Relaxed structures: BaSi7P10

The amount of Se in BaSi7P10 was varied, by putting it in place of one P atom (site 4 of 10) in cells of 36 and 18 atoms. In each cell the atoms and the lattice relaxed.

Se substituting for P (site 4 of 10) in BaSi7P10 (P1), 5% Se, relaxed in r2SCAN (VASP):
36
Lattice="-4.0514 -7.8416 0.0018 4.9917 -2.7904 7.6429 -3.3593 5.0488 7.6163" pbc="T T T"
Se -3.089 -5.133 1.963
Si 0.089 -2.631 3.424
P 0.975 -0.557 3.487
Si -3.058 -4.219 4.172
P -1.993 -2.254 4.261
Si 0.066 -5.935 4.732
Si -2.086 1.895 4.723
P 1.088 -3.948 4.936
P -5.15 -3.939 4.958
P -1.98 -5.551 5.602
Si 1.029 0.25 5.645
P 1.004 -7.338 6.247
P -1.136 0.502 6.242
P -4.318 -1.268 6.94
P 1.911 -1.248 6.979
Ba -1.205 -2.793 7.64
Si 0.965 -6.195 8.213
P -4.378 -4.241 8.252
P 1.859 -4.228 8.27
Si -1.1 1.553 8.291
P -1.167 -6.063 8.915
Si -4.187 -0.299 8.877
Si 1.878 -0.269 8.939
P -3.29 1.77 8.884
P -0.262 -0.106 9.569
P -3.194 -1.776 10.283
P 2.997 -1.756 10.289
Si -4.345 -3.734 10.38
Si 1.849 -3.712 10.404
Si -1.125 -5.407 11.062
P -0.244 -3.333 11.111
Si -0.215 0.785 11.623
P -3.214 -5.073 11.881
P 0.841 -0.475 13.173
Si -0.178 -2.513 13.265
Ba 1.606 2.211 15.207

Se substituting for P (site 4 of 10) in BaSi7P10 (P1), 5% Se, relaxed in PBEsol (GPAW):
36
Lattice="-4.0273 -7.7619 -0.0069 4.9742 -2.76 7.5764 -3.3174 4.9946 7.5305" pbc="T T T"
Se -3.087 -5.118 1.95
Si 0.098 -2.606 3.393
P 0.953 -0.507 3.402
Si -3.029 -4.167 4.145
P -1.973 -2.192 4.259
Si 0.078 -5.877 4.695
Si -2.058 1.873 4.68
P -5.11 -3.872 4.974
P 1.087 -3.879 4.967
P -1.955 -5.482 5.607
Si 1.033 0.236 5.582
P 0.984 -7.337 6.189
P -1.142 0.428 6.181
P -4.269 -1.335 6.833
P 1.923 -1.306 6.887
Ba -1.166 -2.775 7.553
Si 0.981 -6.137 8.128
P -4.305 -4.174 8.092
P 1.881 -4.151 8.124
Si -1.067 1.53 8.199
P -3.271 1.791 8.745
P -1.173 -5.96 8.784
Si -4.138 -0.302 8.756
Si 1.879 -0.269 8.837
P -0.271 -0.155 9.483
Si -4.285 -3.696 10.247
P -3.091 -1.757 10.152
P 3.049 -1.73 10.167
Si 1.863 -3.67 10.284
P -0.245 -3.248 10.95
Si -1.091 -5.35 10.953
Si -0.189 0.783 11.526
P -3.173 -4.989 11.801
Si -0.145 -2.497 13.126
P 0.865 -0.451 13.107
Ba 1.647 2.186 15.063

Se substituting for P (site 4 of 10) in BaSi7P10 (P1), 10% Se, relaxed in r2SCAN (VASP):
18
Lattice="6.1997 -0.0245 -0.0202 -2.1817 7.9093 0.0193 -1.2375 -2.7864 7.5921" pbc="T T T"
Si 0.01 4.478 0.58
P 0.909 6.447 0.639
Si 3.216 2.493 1.235
P 4.07 4.592 1.255
Se 0.949 2.716 1.934
P 4.207 1.015 2.637
Si 3.054 -0.941 2.751
P 0.948 -0.56 3.439
Si -2.119 5.276 3.43
Si 0.938 3.674 4.138
P 2.012 5.629 4.264
Si 4.072 1.923 4.694
P -1.141 3.951 4.96
P 2.019 2.313 5.541
Si 0.991 0.269 5.589
P -1.182 0.527 6.207
P 1.855 -1.28 6.896
Ba 2.764 5.051 7.569

Se substituting for P (site 4 of 10) in BaSi7P10 (P1), 10% Se, relaxed in PBEsol (GPAW):
18
Lattice="6.1512 -0.0236 -0.0145 -2.1638 7.8343 0.0193 -1.2214 -2.7582 7.5098" pbc="T T T"
Si 0.017 4.428 0.571
P 0.925 6.417 0.572
Si 3.192 2.465 1.201
P 4.007 4.589 1.206
Se 0.924 2.651 1.924
P 4.233 1.008 2.595
Si 3.037 -0.929 2.709
P 0.917 -0.507 3.353
Si -2.094 5.227 3.398
Si 0.933 3.648 4.114
P 2.001 5.615 4.271
Si 4.048 1.906 4.658
P -1.13 3.945 4.991
Si 0.986 0.26 5.525
P 2.01 2.308 5.554
P -1.198 0.449 6.144
P 1.854 -1.344 6.792
Ba 2.76 5.004 7.497
